Relaxed structures: ZrCoSi

Films of ZrCoSi with (010) faces were cut to different thicknesses. Each has the bulk's composition, and bare surfaces. The in-plane lattice was held at the bulk's, and all atoms relaxed.

The (010) surface of ZrCoSi (Pnma), 3.8 Å film, relaxed in r2SCAN:
12
Lattice="7.0736 0 0 0 6.4539 0 0 0 14.9108" pbc="T T F"
Si 4.411 1.223 6.307
Si 6.199 4.45 6.307
Zr 1.319 0.006 6.583
Zr 2.218 3.233 6.583
Co 6.489 2.158 6.897
Co 4.121 5.385 6.897
Co 2.952 1.069 8.014
Co 0.584 4.296 8.014
Zr 4.855 3.22 8.328
Zr 5.755 6.447 8.328
Si 0.874 2.004 8.604
Si 2.663 5.231 8.604

The (010) surface of ZrCoSi (Pnma), 3.8 Å film, relaxed in PBEsol:
12
Lattice="7.0404 0 0 0 6.4108 0 0 0 14.9108" pbc="T T F"
Si 4.387 1.221 6.294
Si 6.173 4.426 6.294
Zr 1.32 0.019 6.595
Zr 2.201 3.224 6.595
Co 6.472 2.137 6.883
Co 4.088 5.342 6.883
Co 2.952 1.069 8.028
Co 0.568 4.274 8.028
Zr 4.84 3.186 8.316
Zr 5.721 6.392 8.316
Si 0.867 1.984 8.617
Si 2.653 5.19 8.617

The (010) surface of ZrCoSi (Pnma), 3.8 Å film, relaxed in r2SCAN+rVV10:
12
Lattice="7.0604 0 0 0 6.4388 0 0 0 14.9108" pbc="T T F"
Si 4.414 1.209 6.301
Si 6.176 4.429 6.301
Zr 1.314 0.018 6.575
Zr 2.216 3.238 6.575
Co 6.487 2.143 6.9
Co 4.103 5.363 6.9
Co 2.957 1.076 8.01
Co 0.573 4.295 8.01
Zr 4.844 3.201 8.336
Zr 5.746 6.42 8.336
Si 0.884 2.01 8.61
Si 2.646 5.229 8.61

The (010) surface of ZrCoSi (Pnma), 5.7 Å film, relaxed in r2SCAN:
18
Lattice="7.0736 0 0 0 6.4539 0 0 0 16.8215" pbc="T T F"
Si 4.015 1.106 6.412
Si 6.596 4.333 6.412
Co 6.23 2.027 6.534
Co 4.38 5.254 6.534
Zr 1.315 0.156 6.654
Zr 2.222 3.383 6.654
Co 2.785 1.423 8.411
Si 0.48 2.154 8.411
Zr 4.945 3.183 8.411
Co 0.751 4.65 8.411
Si 3.057 5.381 8.411
Zr 5.665 6.41 8.411
Zr 1.315 0.156 10.168
Zr 2.222 3.383 10.168
Co 6.23 2.027 10.287
Co 4.38 5.254 10.287
Si 4.015 1.106 10.409
Si 6.596 4.333 10.409

The (010) surface of ZrCoSi (Pnma), 5.7 Å film, relaxed in PBEsol:
18
Lattice="7.0404 0 0 0 6.4108 0 0 0 16.8215" pbc="T T F"
Si 3.99 1.081 6.428
Si 6.571 4.286 6.428
Co 6.198 1.985 6.541
Co 4.363 5.19 6.541
Zr 1.288 0.179 6.655
Zr 2.232 3.384 6.655
Co 2.77 1.433 8.411
Si 0.483 2.171 8.411
Zr 4.903 3.157 8.411
Co 0.75 4.639 8.411
Si 3.038 5.376 8.411
Zr 5.658 6.362 8.411
Zr 1.288 0.179 10.166
Zr 2.232 3.384 10.166
Co 6.198 1.985 10.281
Co 4.363 5.19 10.281
Si 3.99 1.081 10.393
Si 6.571 4.286 10.393

The (010) surface of ZrCoSi (Pnma), 5.7 Å film, relaxed in r2SCAN+rVV10:
18
Lattice="7.0604 0 0 0 6.4388 0 0 0 16.8215" pbc="T T F"
Si 4.008 1.102 6.412
Si 6.583 4.321 6.412
Co 6.221 2.017 6.534
Co 4.37 5.236 6.534
Zr 1.309 0.159 6.652
Zr 2.221 3.379 6.652
Co 2.784 1.422 8.411
Si 0.481 2.153 8.411
Zr 4.934 3.176 8.411
Co 0.746 4.642 8.411
Si 3.049 5.372 8.411
Zr 5.656 6.395 8.411
Zr 1.309 0.159 10.17
Zr 2.221 3.379 10.17
Co 6.221 2.017 10.288
Co 4.37 5.236 10.288
Si 4.008 1.102 10.409
Si 6.583 4.321 10.409

The (010) surface of ZrCoSi (Pnma), 7.6 Å film, relaxed in r2SCAN:
24
Lattice="7.0736 0 0 0 6.4539 0 0 0 18.7323" pbc="T T F"
Si 4.141 1.3 6.341
Si 6.47 4.527 6.341
Zr 1.486 0.062 6.496
Zr 2.05 3.289 6.496
Co 6.575 2.176 6.689
Co 4.036 5.403 6.689
Zr 5.709 0.026 8.275
Zr 4.902 3.253 8.275
Co 3.014 0.919 8.418
Co 0.522 4.146 8.418
Si 0.793 1.832 8.47
Si 2.744 5.059 8.47
Si 4.33 1.395 10.262
Co 6.551 2.307 10.315
Si 6.281 4.622 10.262
Co 4.059 5.534 10.315
Zr 2.172 3.201 10.457
Zr 1.365 6.428 10.457
Co 3.038 1.051 12.044
Co 0.499 4.278 12.044
Zr 5.023 3.165 12.237
Zr 5.587 6.392 12.237
Si 0.604 1.927 12.391
Si 2.933 5.154 12.391

The (010) surface of ZrCoSi (Pnma), 7.6 Å film, relaxed in PBEsol:
24
Lattice="7.0404 0 0 0 6.4108 0 0 0 18.7323" pbc="T T F"
Si 4.15 1.299 6.366
Si 6.411 4.504 6.366
Zr 1.475 0.05 6.527
Zr 2.045 3.255 6.527
Co 6.508 2.172 6.693
Co 4.053 5.377 6.693
Zr 5.696 0.025 8.307
Zr 4.865 3.23 8.307
Co 3.004 0.928 8.416
Co 0.516 4.133 8.416
Si 0.781 1.821 8.468
Si 2.74 5.026 8.468
Si 4.301 1.384 10.264
Co 6.525 2.277 10.316
Si 6.26 4.59 10.264
Co 4.036 5.483 10.316
Zr 2.175 3.181 10.426
Zr 1.345 6.386 10.426
Co 2.988 1.034 12.039
Co 0.532 4.239 12.039
Zr 4.995 3.155 12.206
Zr 5.565 6.361 12.206
Si 0.63 1.907 12.367
Si 2.891 5.112 12.367

The (010) surface of ZrCoSi (Pnma), 7.6 Å film, relaxed in r2SCAN+rVV10:
24
Lattice="7.0604 0 0 0 6.4388 0 0 0 18.7323" pbc="T T F"
Si 4.14 1.293 6.339
Si 6.451 4.512 6.339
Zr 1.478 0.064 6.497
Zr 2.052 3.283 6.497
Co 6.561 2.164 6.689
Co 4.029 5.384 6.689
Zr 5.698 0.023 8.282
Zr 4.893 3.242 8.282
Co 3.01 0.922 8.416
Co 0.52 4.142 8.416
Si 0.79 1.83 8.47
Si 2.74 5.049 8.47
Si 4.32 1.39 10.262
Co 6.54 2.297 10.317
Si 6.27 4.609 10.262
Co 4.05 5.516 10.317
Zr 2.168 3.197 10.45
Zr 1.362 6.416 10.45
Co 3.031 1.055 12.043
Co 0.499 4.274 12.043
Zr 5.008 3.155 12.236
Zr 5.583 6.375 12.236
Si 0.61 1.926 12.393
Si 2.92 5.146 12.393
